Computed properties of Mg3PdCo8 (P-4m2)

This crystal was built from Mg3PdCu8 (P-4m2; itself made from MgCu2 by substitution) by replacing Cu by Co.

Method
PBEsol: plane-wave DFT (VASP), gave the structure
SevenNet-l3i5: machine-learned potential, relaxed for itself

Computing times, on virtual CPUs of a shared server
Method | k-points | One run
PBEsol (VASP) | 6×6×5 | 3.9 min on 4 CPUs
SevenNet-l3i5 | n/a | under 1 s on 1 CPU
One run is the wall time to compute the 12-atom cell from scratch, at fixed geometry with those k-points, plus any analysis of its bands, orbitals and charges, which differs between methods.

The density of states is a broadened average over interpolated bands, and can be 20% or more from the value at the Fermi level itself. The spins were started parallel, and another order may lie lower.

Properties
Property | PBEsol | SevenNet-l3i5
Formation energy (eV/atom) | 0.014 | −0.040
Spin moment per atom (μB) | 1.00 | n/a
Volume per atom (Å³) | 12.53 | 13.34
Bulk modulus (GPa) | n/a | 135
Density of states within 0.4 eV of E_F (states/eV per atom) | 1.21 | n/a

It has no band gap in PBEsol, and the states at the Fermi level are mainly Co d.

Stability
At 0 K, SevenNet-l3i5 finds no imaginary vibration in a supercell of 48 atoms.

Structure
The crystal is tetragonal (P-4m2). Its primitive cell in extended XYZ format, in Å:
12
Lattice="0 0 4.7378 4.7378 0 0 0 6.6988 0" pbc="T T T"
Mg 0 3.349 0
Mg 2.369 5.086 0
Mg 0 1.613 2.369
Co 2.369 2.506 1.189
Co 3.551 0.835 0
Co 2.369 2.506 3.549
Co 1.187 0.835 0
Co 0 5.864 3.551
Co 1.189 4.192 2.369
Co 0 5.864 1.187
Co 3.549 4.192 2.369
Pd 2.369 0 2.369